Relaxed structures: HgHBr

In HgHBr, a fraction x of the Hg atoms was replaced by Cd. Every composition used one cell of 12 atoms with 4 of these sites, and the atoms and the lattice relaxed.

HgHBr (P1), relaxed in PBEsol (doubtful):
12
Lattice="-4.0044 -0.0006 -0.0236 -0.0025 6.9344 0.0195 1.8378 3.3988 -11.8709" pbc="T T T"
Hg 1.821 3.394 -11.774
Hg -0.182 6.86 -11.776
Hg -2.169 3.399 -9.19
Hg -0.168 6.866 -9.168
Br -0.185 4.545 -7.601
Br -2.188 8.012 -7.603
H -1.721 3.632 -4.714
H 0.28 7.099 -4.692
H -2.351 3.336 -4.407
H -0.35 6.804 -4.385
Br -2.004 1.157 -1.485
Br -0.003 4.624 -1.463

HgHBr (P1), relaxed in r2SCAN:
12
Lattice="-4.0441 -0.0005 -0.0024 -0.0028 7.0053 0.0066 1.9189 3.4556 -11.8967" pbc="T T T"
Hg 1.894 3.445 -11.806
Hg -0.13 6.947 -11.804
Hg -2.118 3.468 -9.194
Hg -0.098 6.971 -9.189
Br -0.109 4.625 -7.594
Br -2.133 8.127 -7.592
H -1.745 3.657 -4.713
H 0.276 7.16 -4.708
H -2.351 3.375 -4.39
H -0.331 6.878 -4.385
Br -2.037 1.166 -1.507
Br -0.016 4.668 -1.503

CdHg3H4Br4 (P1), relaxed in r2SCAN:
12
Lattice="-4.0719 -0.0099 0.0097 0.0135 7.0653 -0.0079 1.985 3.5197 -11.8058" pbc="T T T"
Hg 0.261 7.256 -11.441
Hg -2.173 3.455 -9.383
Hg -0.247 6.91 -8.893
Br -0.111 4.595 -7.556
Br -2.161 8.236 -7.506
H -1.838 3.693 -4.799
H 0.268 7.22 -4.644
H -0.253 6.785 -4.342
H -2.286 3.524 -4.231
Br -2.025 1.249 -1.477
Br 0.029 4.711 -1.491
Cd 0.04 7.093 -0.236

CdHBr (P1), relaxed in PBEsol (doubtful):
12
Lattice="-3.9573 -0.0006 -0.0632 -0.0027 6.8546 0.053 1.7194 3.3106 -11.8896" pbc="T T T"
Cd -2.213 3.316 -11.864
Cd -0.235 6.744 -11.806
Cd -2.256 3.299 -9.227
Cd -0.278 6.727 -9.169
Br -0.302 4.429 -7.643
Br -2.282 7.856 -7.648
H -1.807 3.562 -4.845
H 0.17 6.989 -4.787
H -2.3 3.31 -4.324
H -0.323 6.738 -4.266
Br -1.93 1.16 -1.477
Br 0.047 4.588 -1.419
